Relaxed structures: Pd3Nb2Se8

A uniaxial stress strained Pd3Nb2Se8 along [100]. Positive strain is tensile. Indices refer to the conventional cell of the ordered crystal (Pbam). The atoms and the rest of the lattice relaxed, so that the only stress is the imposed one.

Pd3Nb2Se8 (Pbam), relaxed in PBEsol (GPAW):
{"group": "Pbam", "cell": {"a": 10.757, "b": 15.052, "c": 3.544}, "sites": [["Nb", "4h", 0.2037, 0.1198, 0.5], ["Pd", "2a", 0, 0, 0], ["Pd", "4g", 0.1339, 0.7213, 0], ["Se", "4g", 0.0347, 0.159, 0], ["Se", "4g", 0.2272, 0.9939, 0], ["Se", "4h", 0.0582, 0.6211, 0.5], ["Se", "4h", 0.2364, 0.2878, 0.5]]}

Pd3Nb2Se8 (Pbam), -1.2% uniaxial strain along [100], relaxed in PBEsol (GPAW):
{"group": "Pbam", "cell": {"a": 10.598, "b": 15.092, "c": 3.547}, "sites": [["Nb", "4h", 0.209, 0.1177, 0.5], ["Pd", "2a", 0, 0, 0], ["Pd", "4g", 0.1267, 0.719, 0], ["Se", "4g", 0.0386, 0.1581, 0], ["Se", "4g", 0.2309, 0.9919, 0], ["Se", "4h", 0.0493, 0.6193, 0.5], ["Se", "4h", 0.2419, 0.2853, 0.5]]}

Pd3Nb2Se8 (Pbam), -2.4% uniaxial strain along [100], relaxed in PBEsol (GPAW):
{"group": "Pbam", "cell": {"a": 10.469, "b": 15.137, "c": 3.55}, "sites": [["Nb", "4h", 0.2126, 0.1163, 0.5], ["Pd", "2a", 0, 0, 0], ["Pd", "4g", 0.1217, 0.7175, 0], ["Se", "4g", 0.041, 0.1573, 0], ["Se", "4g", 0.234, 0.9908, 0], ["Se", "4h", 0.0428, 0.6183, 0.5], ["Se", "4h", 0.2454, 0.2834, 0.5]]}

Pd3Nb2Se8 (Pbam), -3.6% uniaxial strain along [100], relaxed in PBEsol (GPAW):
{"group": "Pbam", "cell": {"a": 10.341, "b": 15.195, "c": 3.555}, "sites": [["Nb", "4h", 0.2159, 0.1151, 0.5], ["Pd", "2a", 0, 0, 0], ["Pd", "4g", 0.1171, 0.7161, 0], ["Se", "4g", 0.0429, 0.1564, 0], ["Se", "4g", 0.237, 0.99, 0], ["Se", "4h", 0.0366, 0.6177, 0.5], ["Se", "4h", 0.2485, 0.2815, 0.5]]}

Pd3Nb2Se8 (Pbam), -3.6% uniaxial strain along [100], other dimensions held, relaxed in PBEsol (GPAW):
{"group": "Pbam", "cell": {"a": 10.341, "b": 15.048, "c": 3.544}, "sites": [["Nb", "4h", 0.2177, 0.1142, 0.5], ["Pd", "2a", 0, 0, 0], ["Pd", "4g", 0.1147, 0.7153, 0], ["Se", "4g", 0.0455, 0.1572, 0], ["Se", "4g", 0.2368, 0.9877, 0], ["Se", "4h", 0.0347, 0.6156, 0.5], ["Se", "4h", 0.2487, 0.7822, 0.5]]}
